In6NP2As3 (P3m1)

In6NP2As3 was built from Al6NP2As3 (P3m1; itself made from AlP by substitution) by replacing Al by In.

How was it computed?
VASP relaxed the cell in PBEsol, with PBE PAW potentials (N, P, As, In_d), a 520 eV cutoff, Gaussian smearing of 0.1 eV. A copy was also relaxed with the machine-learned potential MACE-MPA-0.

Computing times, on virtual CPUs of a shared server
Method | k-points | One run
PBEsol (VASP) | 8×8×2 | 4.6 min on 2 CPUs
SCAN (VASP) | 8×8×2 | 7.1 min on 16 CPUs
MACE-MPA-0 | n/a | under 1 s on 1 CPU
One run is the wall time to compute the 12-atom cell from scratch, at fixed geometry with those k-points, plus any analysis of its bands, orbitals and charges, which differs between methods.

The formation energy's elemental references include orthorhombic P.

What does the calculation predict?
Method | Formation energy (eV/atom) | Volume per atom (Å³) | Bulk modulus (GPa)
PBEsol | −0.055 | 25.00 | n/a
MACE-MPA-0 | −0.101 | 26.16 | 62

It has no band gap in PBEsol.

What is known of its stability?
At 0 K, MACE-MPA-0 finds a vibration that is very soft or unstable.

Where are the atoms?
data_In6NP2As3
_symmetry_space_group_name_H-M 'P3m1'
_symmetry_Int_Tables_number 156
_cell_length_a 4.127
_cell_length_b 4.127
_cell_length_c 20.344
_cell_angle_alpha 90
_cell_angle_beta 90
_cell_angle_gamma 120
loop_
_atom_site_label
_atom_site_fract_x
_atom_site_fract_y
_atom_site_fract_z
N1 0.3333 0.6667 0.1307
In1 0.3333 0.6667 0.0247
In2 0.6667 0.3333 0.1539
In3 0.3333 0.6667 0.3212
In4 0.6667 0.3333 0.4893
In5 0.3333 0.6667 0.6676
In6 0.6667 0.3333 0.8458
P1 0.6667 0.3333 0.2798
P2 0.3333 0.6667 0.4471
As1 0.6667 0.3333 0.6189
As2 0.3333 0.6667 0.7967
As3 0.6667 0.3333 0.9744